Relaxed structures: CdHgZn2Te4

Biaxial strain was applied to CdHgZn2Te4 in the (0001) plane. Positive strain is tensile. Indices refer to the conventional cell of the ordered crystal (R3m). The atoms and the rest of the lattice relaxed, so that the only stress is the imposed one.

CdHgZn2Te4 (R3m), +0.75% biaxial strain in the (0001) plane, relaxed in PBEsol (VASP):
{"group": "R3m", "cell": {"a": 4.475, "c": 43.475}, "sites": [["Cd", "3a", 0, 0, 0.8778], ["Hg", "3a", 0, 0, 0.1231], ["Te", "3a", 0, 0, 0.1874], ["Te", "3a", 0, 0, 0.4325], ["Te", "3a", 0, 0, 0.6877], ["Te", "3a", 0, 0, 0.9424], ["Zn", "3a", 0, 0, 0.3721], ["Zn", "3a", 0, 0, 0.627]]}

CdHgZn2Te4 (R3m), +1.5% biaxial strain in the (0001) plane, relaxed in PBEsol (VASP):
{"group": "R3m", "cell": {"a": 4.509, "c": 43.243}, "sites": [["Cd", "3a", 0, 0, 0.8775], ["Hg", "3a", 0, 0, 0.1228], ["Te", "3a", 0, 0, 0.1876], ["Te", "3a", 0, 0, 0.4328], ["Te", "3a", 0, 0, 0.6879], ["Te", "3a", 0, 0, 0.9425], ["Zn", "3a", 0, 0, 0.372], ["Zn", "3a", 0, 0, 0.6269]]}

CdHgZn2Te4 (R3m), +2.25% biaxial strain in the (0001) plane, relaxed in PBEsol (VASP):
{"group": "R3m", "cell": {"a": 4.542, "c": 43.015}, "sites": [["Cd", "3a", 0, 0, 0.8773], ["Hg", "3a", 0, 0, 0.1226], ["Te", "3a", 0, 0, 0.1878], ["Te", "3a", 0, 0, 0.433], ["Te", "3a", 0, 0, 0.688], ["Te", "3a", 0, 0, 0.9426], ["Zn", "3a", 0, 0, 0.3719], ["Zn", "3a", 0, 0, 0.6267]]}

CdHgZn2Te4 (R3m), +2.25% biaxial strain in the (0001) plane, other dimensions held, relaxed in PBEsol (VASP):
{"group": "R3m", "cell": {"a": 4.542, "c": 43.711}, "sites": [["Cd", "3a", 0, 0, 0.8775], ["Hg", "3a", 0, 0, 0.1229], ["Te", "3a", 0, 0, 0.1875], ["Te", "3a", 0, 0, 0.4328], ["Te", "3a", 0, 0, 0.6878], ["Te", "3a", 0, 0, 0.9423], ["Zn", "3a", 0, 0, 0.3723], ["Zn", "3a", 0, 0, 0.627]]}
